Computed properties of Li5AsO5 (C2/m)

This crystal was built from Li5BiO5 (Cm) by replacing Bi by As.

How was it computed?
We optimised the atoms and lattice with plane-wave HSE06 in VASP, keeping the symmetry. For comparison we relaxed it with r2SCAN (VASP) and the machine-learned potential MACE-MPA-0.

Computing times, on virtual CPUs of a shared Intel Xeon server
Method | k-points | One run
HSE06 (VASP) | 4×4×3 | not given
r2SCAN (VASP) | 7×7×5 | not given
SCAN (GPAW) | 7×7×5 | 7.2 min on 4 CPUs
r2SCANh (VASP) | 4×4×3 | not given
HSE06+BSE (VASP) | 6×6×4 | not given
MACE-MPA-0 | n/a | under 1 s on 1 CPU
One run is the wall time to compute the 11-atom cell from scratch, at fixed geometry with those k-points, plus any analysis of its bands, orbitals and charges, which differs between methods. Semilocal runs correct the energies, forces and stresses of HSE06 (VASP) for a coarse k-mesh, and a single run's time leaves them out. The time of a method with +BSE in its name includes its semilocal bands and screening, but not the run whose gap it borrows.

The HSE06 k-mesh is coarse, which can put its gap about 0.05 eV off.

Where are the atoms?
{"space_group": "C2/m (No. 12)", "abc_angstrom": [9.308, 3.861, 5.572], "angles": [90, 108.8, 90], "sites": [["Li", "4i", 0.3162, 0, 0.1367], ["Li", "4i", 0.2964, 0, 0.6701], ["Li", "2c", 0, 0, 0.5], ["O", "4i", 0.1509, 0, 0.3044], ["O", "4i", 0.1376, 0, 0.8338], ["O", "2b", 0, 0.5, 0], ["As", "2a", 0, 0, 0]]}

What does the calculation predict?
Property | Method and value
Band gap (eV) | HSE06 gives 4.79, r2SCAN gives 3.52
Formation energy (eV/atom) | HSE06 gives −1.902, r2SCAN gives −2.022, MACE-MPA-0 gives −1.909
Volume per atom (Å³) | HSE06 gives 8.62, r2SCAN gives 8.61, MACE-MPA-0 gives 9.24
Bulk modulus (GPa) | MACE-MPA-0 gives 95

In HSE06 the gap is indirect; the valence edge is mainly O p; the conduction edge is mainly As s and O p. OFR2 in the program VASP has no result, as its relaxation didn't settle in 14 steps. Excitons were added by the Bethe-Salpeter equation (HSE06+BSE, in VASP), on r2SCAN bands moved rigidly to the gap of HSE06. In tests, such excitons' binding energies lay 10 to 90% above those of published calculations. The ions are held still. In a polar crystal their screening weakens the real binding, at times severalfold if it is well under 1 eV. The equation's k-mesh and limited bands can put its refractive index 5% off, or 10% near the absorption edge. HSE06's gap is often 1 to 3 eV too narrow in a wide-gap crystal, and about 1 eV in a thin film, which puts the excitons too low by as much, and an index up to 15% too high. In HSE06+BSE, the lowest direct exciton's binding energy is 1.29 eV and the mean refractive index at 589 nm is 1.87. The binding energy counts from the smallest direct gap, and that exciton is dark or weak.

What is known of its stability?
At 0 K, MACE-MPA-0 finds it unstable, with imaginary vibration at the zone centre (down to 99i cm⁻¹).